Relaxed structures from a DFT study of Sb on Ge's site in GeSe2 (I-42d)

They can include metastable forms and reference structures, such as a clean host or a free molecule. Learned potentials proposed many of the starting structures, and made any amorphous part.

A periodic cell (Ge15SbSe32, atomic moments summing to 0.7 μB), relaxed in r2SCAN+rVV10:
48
Lattice="-11.5864 0 0 0 -11.5864 0 -5.7932 -5.7932 9.6418" pbc="T T T"
Ge -5.795 -5.793 0.03
Ge -5.791 -11.581 0.081
Se -10.061 -10.094 1.235
Se -7.233 -7.263 1.208
Se -1.419 -7.261 1.186
Se -10.184 -4.35 1.202
Se -4.361 -4.339 1.224
Se -1.518 -1.48 1.203
Se -4.357 -10.154 1.313
Se -7.228 -1.433 1.306
Ge -11.542 -8.678 2.406
Ge -11.65 -2.908 2.394
Ge -5.797 -8.677 2.466
Ge -5.795 -2.909 2.466
Se -10.181 -13.036 3.55
Se -12.993 -10.142 3.576
Se -10.094 -7.222 3.594
Se -4.323 -7.245 3.644
Se -13.079 -4.373 3.599
Se -4.34 -13.09 3.699
Se -7.237 -10.081 3.715
Se -7.249 -4.328 3.679
Ge -8.758 -14.46 4.8
Ge -14.426 -8.702 4.794
Ge -8.694 -8.631 4.885
Ge -14.486 -2.959 4.882
Se -12.907 -7.261 5.898
Se -10.277 -4.309 5.915
Se -7.314 -12.989 5.97
Se -4.278 -10.175 5.975
Se -10.16 -10.089 6.046
Se -13.024 -13.1 6.061
Se -7.296 -7.125 6.089
Se -4.288 -4.462 6.104
Ge -14.453 -11.606 7.224
Ge -8.731 -11.565 7.225
Ge -14.329 -5.901 7.214
Ge -8.838 -5.678 7.2
Se -7.613 -15.68 8.418
Se -15.938 -13.026 8.406
Se -13.03 -10.158 8.449
Se -7.25 -10.145 8.41
Se -15.529 -7.492 8.445
Se -12.994 -15.967 8.452
Se -10.145 -13.021 8.454
Se -10.17 -7.192 8.453
Sb -5.776 -5.782 9.375
Ge -5.804 -11.589 9.607
